Relaxed structures: Mg4CdZnO6

A uniaxial stress strained Mg4CdZnO6 along [0001]. Positive strain is tensile. The atoms and the rest of the lattice relaxed, so that the only stress is the imposed one.

Mg4CdZnO6 (P-3m1), -0.8% uniaxial strain along [0001], relaxed in r2SCAN (VASP):
{"group": "P-3m1", "cell": {"a": 3.038, "c": 14.905}, "sites": [["Cd", "1b", 0, 0, 0.5], ["Mg", "2d", "1/3", "2/3", 0.3214], ["Mg", "2d", "1/3", "2/3", 0.8389], ["O", "2c", 0, 0, 0.2412], ["O", "2d", "1/3", "2/3", 0.083], ["O", "2d", "1/3", "2/3", 0.6019], ["Zn", "1a", 0, 0, 0]]}

Mg4CdZnO6 (P-3m1), -0.8% uniaxial strain along [0001], relaxed in PBEsol (VASP):
{"group": "P-3m1", "cell": {"a": 3.044, "c": 14.904}, "sites": [["Cd", "1b", 0, 0, 0.5], ["Mg", "2d", "1/3", "2/3", 0.3219], ["Mg", "2d", "1/3", "2/3", 0.839], ["O", "2c", 0, 0, 0.2413], ["O", "2d", "1/3", "2/3", 0.0826], ["O", "2d", "1/3", "2/3", 0.6014], ["Zn", "1a", 0, 0, 0]]}

Mg4CdZnO6 (P-3m1), -1.6% uniaxial strain along [0001], relaxed in r2SCAN (VASP):
{"group": "P-3m1", "cell": {"a": 3.044, "c": 14.784}, "sites": [["Cd", "1b", 0, 0, 0.5], ["Mg", "2d", "1/3", "2/3", 0.3214], ["Mg", "2d", "1/3", "2/3", 0.8389], ["O", "2c", 0, 0, 0.2411], ["O", "2d", "1/3", "2/3", 0.0829], ["O", "2d", "1/3", "2/3", 0.6019], ["Zn", "1a", 0, 0, 0]]}

Mg4CdZnO6 (P-3m1), -1.6% uniaxial strain along [0001], relaxed in PBEsol (VASP):
{"group": "P-3m1", "cell": {"a": 3.05, "c": 14.784}, "sites": [["Cd", "1b", 0, 0, 0.5], ["Mg", "2d", "1/3", "2/3", 0.3219], ["Mg", "2d", "1/3", "2/3", 0.8391], ["O", "2c", 0, 0, 0.2413], ["O", "2d", "1/3", "2/3", 0.0826], ["O", "2d", "1/3", "2/3", 0.6015], ["Zn", "1a", 0, 0, 0]]}

Mg4CdZnO6 (P-3m1), -2.4% uniaxial strain along [0001], relaxed in r2SCAN (VASP):
{"group": "P-3m1", "cell": {"a": 3.05, "c": 14.664}, "sites": [["Cd", "1b", 0, 0, 0.5], ["Mg", "2d", "1/3", "2/3", 0.3214], ["Mg", "2d", "1/3", "2/3", 0.839], ["O", "2c", 0, 0, 0.2411], ["O", "2d", "1/3", "2/3", 0.0829], ["O", "2d", "1/3", "2/3", 0.602], ["Zn", "1a", 0, 0, 0]]}

Mg4CdZnO6 (P-3m1), -2.4% uniaxial strain along [0001], relaxed in PBEsol (VASP):
{"group": "P-3m1", "cell": {"a": 3.057, "c": 14.663}, "sites": [["Cd", "1b", 0, 0, 0.5], ["Mg", "2d", "1/3", "2/3", 0.3219], ["Mg", "2d", "1/3", "2/3", 0.8392], ["O", "2c", 0, 0, 0.2412], ["O", "2d", "1/3", "2/3", 0.0825], ["O", "2d", "1/3", "2/3", 0.6015], ["Zn", "1a", 0, 0, 0]]}

Mg4CdZnO6 (P-3m1), -2.4% uniaxial strain along [0001], other dimensions held, relaxed in r2SCAN (VASP):
{"group": "P-3m1", "cell": {"a": 3.033, "c": 14.664}, "sites": [["Cd", "1b", 0, 0, 0.5], ["Mg", "2d", "1/3", "2/3", 0.3212], ["Mg", "2d", "1/3", "2/3", 0.839], ["O", "2c", 0, 0, 0.241], ["O", "2d", "1/3", "2/3", 0.083], ["O", "2d", "1/3", "2/3", 0.6022], ["Zn", "1a", 0, 0, 0]]}

Mg4CdZnO6 (P-3m1), -2.4% uniaxial strain along [0001], other dimensions held, relaxed in PBEsol (VASP):
{"group": "P-3m1", "cell": {"a": 3.039, "c": 14.663}, "sites": [["Cd", "1b", 0, 0, 0.5], ["Mg", "2d", "1/3", "2/3", 0.3217], ["Mg", "2d", "1/3", "2/3", 0.8392], ["O", "2c", 0, 0, 0.2412], ["O", "2d", "1/3", "2/3", 0.0826], ["O", "2d", "1/3", "2/3", 0.6017], ["Zn", "1a", 0, 0, 0]]}
